Crystal record: TiSn3S6Se2 (R-3m)

The starting structure is that of SnS2 (Fd-3m), with 1/4 of the S replaced by Se and 1/4 of the Sn replaced by Ti in one ordered arrangement.

Method
The geometry is from r2SCAN (our DFT code, 500 eV cutoff) under symmetry constraints. Single-point runs followed with G0W0@r2SCAN (VASP). Values from PBEsol (our DFT code) follow a separate relaxation.

Computing times, on virtual CPUs of a shared AMD EPYC server
Method | k-points | One run
r2SCAN (our DFT code) | 4×4×4 | 51 s on 1 CPU
PBEsol (our DFT code) | 4×4×4 | 26 s on 1 CPU
SCAN (VASP) | 4×4×4 | not given
TASK (GPAW) | 4×4×4 | not given
HSE06 (our DFT code) | 3×3×3 | 66 s on 2 CPUs
LC-ωPBE+SOC (our DFT code) | 3×3×3 | 6.8 min on 6 CPUs
G0W0@r2SCAN (VASP) | 2×2×2 | not given
evGW0@r2SCAN (VASP) | 2×2×2 | not given
One run is the wall time to compute the 12-atom cell from scratch, at fixed geometry with those k-points, plus any analysis of its bands, orbitals and charges, which differs between methods.

The G0W0@r2SCAN gap is rough, as its basis and k-mesh aren't fully converged. The formation energy's elemental references include the S8 molecule.

Structure
The crystal is trigonal (R-3m). Its primitive cell in extended XYZ format, in Å:
12
Lattice="3.7678 2.1753 5.817 -3.7678 2.1753 5.817 0 -4.3507 5.817" pbc="T T T"
S 0 2.027 10.138
S 1.755 -1.013 10.138
S -1.755 -1.013 10.138
S 0 -2.027 7.313
S -1.755 1.013 7.313
S 1.755 1.013 7.313
Ti 0 0 8.726
Se 0 0 13.22
Se 0 0 4.231
Sn 0 2.175 5.817
Sn 1.884 -1.088 5.817
Sn -1.884 -1.088 5.817

Properties
Property | r2SCAN | G0W0@r2SCAN | PBEsol
Band gap (eV) | 0.57 | 1.14 | 0.19
Formation energy (eV/atom) | −0.694 | n/a | −0.597
Volume per atom (Å³) | 23.84 | n/a | 23.15
Bulk modulus (GPa) | n/a | n/a | 40

In r2SCAN the gap is indirect; the valence edge is mainly S p and Se p; the conduction edge is mainly Se p and Sn s. The self-consistent evGW0@r2SCAN in the program VASP gives a band gap of 1.23 eV. LC-ωPBE typically makes a semiconductor's gap 4.5 eV too wide. The hybrid LC-ωPBE+SOC in our DFT code disagrees on the band gap, giving 5.39 eV.

Stability
At 0 K, PBEsol finds it unstable, with imaginary vibration at the zone centre (down to 36i cm⁻¹).